Relaxed structures: SnBiSbTe4

One point defect at a time was put into a sheet of SnBiSbTe4: Sn vacancy; Te vacancy (next to 3 Sb and 3 Sn). The perfect cell has 28 atoms. Its lattice was held, and the atoms relaxed.

A neutral Sn vacancy in a sheet of SnBiSbTe4, 28-atom cell, spin-polarized, relaxed in PBE (GPAW):
27
Lattice="0 8.8031 0 -7.6237 -4.4016 0 0 0 24.1868" pbc="T T F"
Te -3.821 -2.185 6.629
Te -7.605 0 6.629
Te 0 0 6.568
Te -3.821 2.185 6.629
Sb -1.275 2.208 8.19
Sb -5.074 4.402 8.19
Sb -1.275 6.595 8.19
Sb -5.082 0 8.489
Te -6.362 -2.216 10.2
Te -2.524 0 10.2
Te -6.362 2.216 10.2
Te -2.541 4.402 10.157
Sn -3.802 2.218 12.014
Sn -0.02 4.402 12.014
Sn -3.802 6.585 12.014
Te -5.082 0 13.805
Te -1.247 2.159 13.754
Te -5.131 4.402 13.754
Te -1.247 6.644 13.754
Bi -2.541 4.402 15.603
Bi -6.347 -2.191 15.95
Bi -2.553 0 15.95
Bi -6.347 2.191 15.95
Te 0 0 17.64
Te -3.787 2.244 17.568
Te -0.05 4.402 17.568
Te -3.787 6.559 17.568

A neutral Te vacancy (next to 3 Sb and 3 Sn) in a sheet of SnBiSbTe4, 28-atom cell, relaxed in PBE (GPAW):
27
Lattice="0 8.8031 0 -7.6237 -4.4016 0 0 0 24.1868" pbc="T T F"
Te -3.798 -2.176 6.527
Te -0.029 0 6.527
Te -3.798 2.176 6.527
Te 0 4.402 6.777
Sb -4.923 0 8.209
Sb -1.351 2.062 8.209
Sb -5.082 4.402 8.185
Sb -1.351 6.741 8.209
Te -6.342 -2.219 10.124
Te -6.342 2.219 10.124
Te -2.563 4.402 10.124
Sn -3.806 -2.19 11.937
Sn -0.012 0 11.937
Sn -3.806 2.19 11.937
Sn 0 4.402 11.99
Te -5.082 4.402 13.693
Te -5.084 0 13.875
Te -1.27 2.202 13.875
Te -1.27 6.601 13.875
Bi -6.365 -2.18 15.939
Bi -6.365 2.18 15.939
Bi -2.517 4.402 15.939
Bi -2.541 0 15.961
Te -3.818 2.211 17.657
Te -7.612 4.402 17.657
Te 0 4.402 17.667
Te -3.818 6.592 17.657
